Crystal record: Zr4RhPdP2 (Pm)

Zr4RhPdP2 was modelled from Zr4CoPdP2 (Pm) by replacing Co by Rh.

The geometry is from PBEsol (Quantum ESPRESSO, 45 Ry cutoff) under symmetry constraints. Single-point runs followed with the hybrid HSE06 (VASP) and r2SCAN (VASP). Values from the machine-learned potential PET-OMat-S follow a separate relaxation.

Computing times, on virtual CPUs of a shared Intel Xeon server
Method | k-points | One run
PBEsol (Quantum ESPRESSO) | 8×11×6 | 3.3 min on 16 CPUs
r2SCAN (VASP) | 8×11×6 | not given
HSE06 (VASP) | 6×10×6 | not given
PET-OMat-S | n/a | 2.2 s on 1 CPU
PBEsol+DMFT (w2dynamics) | 10×8×6 | not given
One run is the wall time to compute the 8-atom cell from scratch, at fixed geometry with those k-points, plus any analysis of its bands, orbitals and charges, which differs between methods. HSE06 (VASP) takes its exact exchange from every second k-point along each axis. DMFT's k-points and times are for primitive cells, which can have fewer atoms, and one run covers its bands and all the iterations of its loop.

The formation energy's elemental references include orthorhombic P. HSE06 tends to make a metal's bands too wide and its moments too large, so a GGA is often nearer to measurement. The density of states is a broadened average over interpolated bands, and can be 20% or more from the value at the Fermi level itself.

Property | Method and value
Formation energy (eV/atom) | PBEsol gives −1.082, PET-OMat-S gives −1.018
Volume per atom (Å³) | PBEsol gives 17.55, PET-OMat-S gives 18.12
Bulk modulus (GPa) | PET-OMat-S gives 144
Density of states at E_F (states/eV per atom) | PBEsol gives 0.68, HSE06 gives 0.46, r2SCAN gives 0.62

It has no band gap in PBEsol, and the states at the Fermi level are mainly Zr d. It has none in HSE06 either. Dynamical mean-field theory (PBEsol+DMFT in w2dynamics; U = 5.1 eV and J = 0.7 eV on Pd d; U = 4.5 eV and J = 0.67 eV on Rh d; a static U of 2 eV on P p) describes the paramagnet at 600 K. Such results depend on U and J, and some true Mott insulators stay metals. The paramagnet is a Fermi liquid. It has a mass enhancement of 1.0 and no large unscreened d moment.

At 0 K, PET-OMat-S finds no imaginary vibration in a supercell of 32 atoms.

The crystal is monoclinic (Pm). Its primitive cell in fractional coordinates:
a, b, c = 5.335, 3.745, 7.498 Å; α, β, γ = 90°, 110.42°, 90°
P 0.5971 0 0.1398
P 0.8512 0.5 0.7316
Rh 0.0822 0 0.6387
Zr 0.9995 0 0.0029
Zr 0.5071 0 0.5192
Zr 0.9404 0.5 0.3671
Zr 0.4426 0.5 0.8619
Pd 0.3629 0.5 0.2298